Relaxed structures: Ge3Si3N8

In Ge3Si3N8, one N atom in 16 (site 4 of 8) was replaced by C, O or S. All runs used one cell of 28 atoms, in which the atoms and the lattice relaxed.

C substituting for N (site 4 of 8) in Ge3Si3N8 (Cc), 1 in 16, spin-polarized, relaxed in PBE:
28
Lattice="0.0305 0.0014 5.7629 4.0804 -7.0482 0.0188 4.0742 7.0447 0.0222" pbc="T T T"
C 4.079 -6.948 0.059
Si 3.779 -5.139 0.056
Ge 6.734 -1.167 0.065
Ge 1.749 -0.628 0.079
N 5.292 -4.245 0.151
N 5.067 -0.319 0.206
N 1.797 -2.473 0.269
N 2.892 -4.7 1.521
N 2.696 0.034 1.521
N 6.852 -2.203 1.611
Ge 5.46 -3.411 1.822
Si 2.46 -3.009 1.783
Si 4.302 -0.572 1.778
N 4.017 -2.273 2.109
Si 3.78 5.182 2.947
Ge 1.759 0.599 2.968
Ge 6.77 1.16 2.953
N 5.302 4.31 3.035
N 4.087 6.939 2.959
N 5.13 0.284 3.091
N 1.745 2.436 3.163
N 2.722 -0.06 4.383
N 2.89 4.697 4.382
N 6.876 2.224 4.468
Si 4.319 0.554 4.652
Si 2.462 3.011 4.653
Ge 5.469 3.418 4.688
N 4.027 2.266 4.948

S substituting for N (site 4 of 8) in Ge3Si3N8 (Cc), 1 in 16, relaxed in PBE:
28
Lattice="0.0244 0.0062 5.8473 4.1618 -7.1985 0.0084 4.1197 7.1742 0.0241" pbc="T T T"
Si 3.808 -4.941 0.025
S 4.156 -7.047 0.067
N 5.4 -4.238 0.127
Ge 2.027 -0.721 0.094
N 5.058 -0.32 0.231
N 1.863 -2.541 0.274
N 2.965 -4.727 1.541
N 6.95 -2.32 1.632
N 2.768 0.018 1.605
Si 2.516 -3.054 1.839
Ge 5.549 -3.506 1.897
Si 4.379 -0.581 1.867
N 4.098 -2.314 2.141
Ge 1.73 0.546 3.026
Ge 6.923 1.15 2.988
Si 3.827 5.268 2.958
N 4.132 6.998 3.007
N 5.377 4.403 3.071
N 5.227 0.276 3.166
N 1.72 2.412 3.219
N 2.794 -0.048 4.432
N 2.916 4.701 4.36
N 2.835 -4.846 4.481
Si 4.389 0.584 4.705
Si 2.496 3.028 4.673
Ge 5.513 3.49 4.725
N 4.076 2.301 4.982
Ge 6.631 -1.405 5.851
